Relaxed structures: RhCo4

Films of RhCo4 with (110) faces were cut to different thicknesses. Each has the bulk's composition, and bare surfaces. Indices refer to the conventional cell of the ordered crystal (I4/m). On the cubic axes of the simpler crystal in which Co and Rh aren't told apart, (110) is of the type {210}. The in-plane lattice was held at the bulk's, and all atoms relaxed.

The (110) surface of RhCo4 (I4/m), 4.0 Å film, spin-polarized, relaxed in PBEsol (VASP):
5
Lattice="3.5479 0 0 -1.774 3.9704 0 0 0 16.192" pbc="T T F"
Co 0 0.878 6.643
Co 1.774 2.364 7.338
Rh 1.774 0 8.096
Co 0 1.606 8.854
Co 1.774 3.092 9.549

The (110) surface of RhCo4 (I4/m), 7.9 Å film, spin-polarized, relaxed in PBEsol (VASP):
10
Lattice="3.5479 0 0 -1.774 3.9704 0 0 0 20.1629" pbc="T T F"
Co 0 1.033 6.66
Co 1.774 2.376 7.4
Rh 0 3.945 8.005
Co 0 1.578 8.944
Co 1.774 3.159 9.714
Co 1.774 0.811 10.449
Co 0 2.392 11.218
Rh 0 0.025 12.158
Co 1.774 1.595 12.763
Co 0 2.937 13.503

The (110) surface of RhCo4 (I4/m), 11.9 Å film, spin-polarized, relaxed in PBEsol (VASP):
15
Lattice="3.5479 0 0 -1.774 3.9704 0 0 0 24.1338" pbc="T T F"
Co 0 1.01 6.66
Co 1.774 2.369 7.389
Rh 0 3.942 8.002
Co 0 1.577 8.956
Co 1.774 3.131 9.696
Co 1.774 0.806 10.447
Co 0 2.374 11.255
Rh 0 0 12.067
Co 1.774 1.596 12.879
Co 0 3.165 13.687
Co 0 0.84 14.438
Co 1.774 2.393 15.178
Rh 1.774 0.029 16.132
Co 0 1.601 16.744
Co 1.774 2.961 17.473
